Crystal record: Sc2CoRuO6 (C2/m)

This crystal was built from Sc2CoIrO6 (P-1; itself made from LaCoO3 by substitution) by replacing Ir by Ru.

PBE: plane-wave DFT (GPAW), gave the structure
SevenNet-l3i5: machine-learned potential, relaxed for itself
r2SCAN: meta-GGA DFT (VASP), at the PBE geometry
LDA: plane-wave DFT (VASP), at the PBE geometry

Computing times, on virtual CPUs of a shared server
Method | k-points | One run
PBE (GPAW) | 7×7×7 | 6.8 min on 8 CPUs
LDA (VASP) | 7×7×7 | not given
r2SCAN (VASP) | 7×7×7 | not given
SevenNet-l3i5 | n/a | under 1 s on 1 CPU
One run is the wall time to compute the 10-atom cell from scratch, at fixed geometry with those k-points, plus any analysis of its bands, orbitals and charges, which differs between methods.

A machine-learned potential finds that this structure, once disturbed, distorts and gains at least 13 meV per atom. The density of states is a broadened average over interpolated bands, and can be 20% or more from the value at the Fermi level itself. PBE often misses the gap of magnetic compounds like this one. The spins were started parallel, and another order may lie lower.

data_Sc2CoRuO6
_symmetry_space_group_name_H-M 'C2/m'
_symmetry_Int_Tables_number 12
_cell_length_a 9.606
_cell_length_b 5.385
_cell_length_c 4.913
_cell_angle_alpha 90
_cell_angle_beta 119.65
_cell_angle_gamma 90
loop_
_atom_site_label
_atom_site_fract_x
_atom_site_fract_y
_atom_site_fract_z
O1 0.0867 0.2435 0.3447
O2 0.7248 0 0.067
Sc1 0.2541 0 0.3112
Co1 0 0 0.5
Ru1 0 0.5 0

Property | Method and value
Formation energy (eV/atom) | PBE gives −2.065
Spin moment per atom (μB) | PBE gives 0.30, r2SCAN gives 0.47, LDA gives 0.30
Volume per atom (Å³) | PBE gives 11.04, SevenNet-l3i5 gives 11.59
Bulk modulus (GPa) | SevenNet-l3i5 gives 87
Density of states at E_F (states/eV per atom) | PBE gives 0.39, r2SCAN gives 0.35, LDA gives 0.52

It has no band gap in PBE, and the states at the Fermi level are mainly Ru d and Co d.

At 0 K, SevenNet-l3i5 finds a vibration that is very soft or unstable.